Relaxed structures: Ba2RuInO6

Biaxial strain was applied to Ba2RuInO6 in the (111) plane. Positive strain is tensile. The atoms and the rest of the lattice relaxed, so that the only stress is the imposed one.

Ba2RuInO6 (Fm-3m), spin-polarized, not the ground state, relaxed in HSE06:
{"group": "Fm-3m", "cell": {"a": 8.187}, "sites": [["Ba", "8c", 0.25, 0.25, 0.25], ["In", "4a", 0, 0, 0], ["O", "24e", 0, 0, 0.2624], ["Ru", "4b", 0, 0, 0.5]]}

Ba2RuInO6 (Fm-3m), spin-polarized, not the ground state, relaxed in r2SCAN+D3(BJ)-ATM:
{"group": "Fm-3m", "cell": {"a": 8.199}, "sites": [["Ba", "8c", 0.25, 0.25, 0.25], ["In", "4a", 0, 0, 0], ["O", "24e", 0, 0, 0.2613], ["Ru", "4b", 0, 0, 0.5]]}

Ba2RuInO6 (Fm-3m), +0.5% biaxial strain in the (111) plane, spin-polarized, not the ground state, relaxed in HSE06:
{"group": "R-3m", "cell": {"a": 5.818, "c": 14.129}, "sites": [["Ba", "6c", 0, 0, 0.2502], ["In", "3a", 0, 0, 0], ["O", "18h", 0.0171, 0.5086, 0.246], ["Ru", "3b", 0, 0, 0.5]]}

Ba2RuInO6 (Fm-3m), +0.5% biaxial strain in the (111) plane, spin-polarized, not the ground state, relaxed in PBEsol:
{"group": "R-3m", "cell": {"a": 5.807, "c": 14.097}, "sites": [["Ba", "6c", 0, 0, 0.2502], ["In", "3a", 0, 0, 0], ["O", "18h", 0.0158, 0.5079, 0.2464], ["Ru", "3b", 0, 0, 0.5]]}

Ba2RuInO6 (Fm-3m), +0.5% biaxial strain in the (111) plane, spin-polarized, not the ground state, relaxed in r2SCAN:
{"group": "R-3m", "cell": {"a": 5.839, "c": 14.178}, "sites": [["Ba", "6c", 0, 0, 0.2502], ["In", "3a", 0, 0, 0], ["O", "18h", 0.0157, 0.5079, 0.2464], ["Ru", "3b", 0, 0, 0.5]]}

Ba2RuInO6 (Fm-3m), +0.5% biaxial strain in the (111) plane, spin-polarized, not the ground state, relaxed in r2SCAN+D3(BJ)-ATM:
{"group": "R-3m", "cell": {"a": 5.827, "c": 14.148}, "sites": [["Ba", "6c", 0, 0, 0.2502], ["In", "3a", 0, 0, 0], ["O", "18h", 0.0156, 0.5078, 0.2464], ["Ru", "3b", 0, 0, 0.5]]}

Ba2RuInO6 (Fm-3m), +1% biaxial strain in the (111) plane, spin-polarized, not the ground state, relaxed in HSE06:
{"group": "R-3m", "cell": {"a": 5.847, "c": 14.078}, "sites": [["Ba", "6c", 0, 0, 0.2504], ["In", "3a", 0, 0, 0], ["O", "18h", 0.0177, 0.5088, 0.2462], ["Ru", "3b", 0, 0, 0.5]]}

Ba2RuInO6 (Fm-3m), +1% biaxial strain in the (111) plane, spin-polarized, not the ground state, relaxed in PBEsol:
{"group": "R-3m", "cell": {"a": 5.836, "c": 14.041}, "sites": [["Ba", "6c", 0, 0, 0.2505], ["In", "3a", 0, 0, 0], ["O", "18h", 0.0164, 0.5082, 0.2466], ["Ru", "3b", 0, 0, 0.5]]}

Ba2RuInO6 (Fm-3m), +1% biaxial strain in the (111) plane, spin-polarized, not the ground state, relaxed in r2SCAN:
{"group": "R-3m", "cell": {"a": 5.868, "c": 14.126}, "sites": [["Ba", "6c", 0, 0, 0.2504], ["In", "3a", 0, 0, 0], ["O", "18h", 0.0162, 0.5081, 0.2465], ["Ru", "3b", 0, 0, 0.5]]}

Ba2RuInO6 (Fm-3m), +1% biaxial strain in the (111) plane, spin-polarized, not the ground state, relaxed in r2SCAN+D3(BJ)-ATM:
{"group": "R-3m", "cell": {"a": 5.856, "c": 14.097}, "sites": [["Ba", "6c", 0, 0, 0.2503], ["In", "3a", 0, 0, 0], ["O", "18h", 0.0161, 0.508, 0.2465], ["Ru", "3b", 0, 0, 0.5]]}

Ba2RuInO6 (Fm-3m), +1.5% biaxial strain in the (111) plane, spin-polarized, not the ground state, relaxed in HSE06:
{"group": "R-3m", "cell": {"a": 5.876, "c": 14.03}, "sites": [["Ba", "6c", 0, 0, 0.2506], ["In", "3a", 0, 0, 0], ["O", "18h", 0.0182, 0.5091, 0.2464], ["Ru", "3b", 0, 0, 0.5]]}

Ba2RuInO6 (Fm-3m), +1.5% biaxial strain in the (111) plane, spin-polarized, not the ground state, relaxed in PBEsol:
{"group": "R-3m", "cell": {"a": 5.865, "c": 13.987}, "sites": [["Ba", "6c", 0, 0, 0.2507], ["In", "3a", 0, 0, 0], ["O", "18h", 0.0169, 0.5085, 0.2468], ["Ru", "3b", 0, 0, 0.5]]}

Ba2RuInO6 (Fm-3m), +1.5% biaxial strain in the (111) plane, spin-polarized, not the ground state, relaxed in r2SCAN:
{"group": "R-3m", "cell": {"a": 5.897, "c": 14.077}, "sites": [["Ba", "6c", 0, 0, 0.2505], ["In", "3a", 0, 0, 0], ["O", "18h", 0.0168, 0.5084, 0.2467], ["Ru", "3b", 0, 0, 0.5]]}

Ba2RuInO6 (Fm-3m), +1.5% biaxial strain in the (111) plane, spin-polarized, not the ground state, relaxed in r2SCAN+D3(BJ)-ATM:
{"group": "R-3m", "cell": {"a": 5.885, "c": 14.047}, "sites": [["Ba", "6c", 0, 0, 0.2505], ["In", "3a", 0, 0, 0], ["O", "18h", 0.0166, 0.5083, 0.2467], ["Ru", "3b", 0, 0, 0.5]]}

Ba2RuInO6 (Fm-3m), +1.5% biaxial strain in the (111) plane, other dimensions held, spin-polarized, not the ground state, relaxed in HSE06:
{"group": "R-3m", "cell": {"a": 5.876, "c": 14.181}, "sites": [["Ba", "6c", 0, 0, 0.2505], ["In", "3a", 0, 0, 0], ["O", "18h", 0.0181, 0.509, 0.246], ["Ru", "3b", 0, 0, 0.5]]}

Ba2RuInO6 (Fm-3m), +1.5% biaxial strain in the (111) plane, other dimensions held, spin-polarized, not the ground state, relaxed in PBEsol:
{"group": "R-3m", "cell": {"a": 5.865, "c": 14.154}, "sites": [["Ba", "6c", 0, 0, 0.2505], ["In", "3a", 0, 0, 0], ["O", "18h", 0.0167, 0.5083, 0.2464], ["Ru", "3b", 0, 0, 0.5]]}

Ba2RuInO6 (Fm-3m), +1.5% biaxial strain in the (111) plane, other dimensions held, spin-polarized, not the ground state, relaxed in r2SCAN:
{"group": "R-3m", "cell": {"a": 5.897, "c": 14.23}, "sites": [["Ba", "6c", 0, 0, 0.2504], ["In", "3a", 0, 0, 0], ["O", "18h", 0.0166, 0.5083, 0.2464], ["Ru", "3b", 0, 0, 0.5]]}

Ba2RuInO6 (Fm-3m), +1.5% biaxial strain in the (111) plane, other dimensions held, spin-polarized, not the ground state, relaxed in r2SCAN+D3(BJ)-ATM:
{"group": "R-3m", "cell": {"a": 5.885, "c": 14.201}, "sites": [["Ba", "6c", 0, 0, 0.2504], ["In", "3a", 0, 0, 0], ["O", "18h", 0.0164, 0.5082, 0.2464], ["Ru", "3b", 0, 0, 0.5]]}
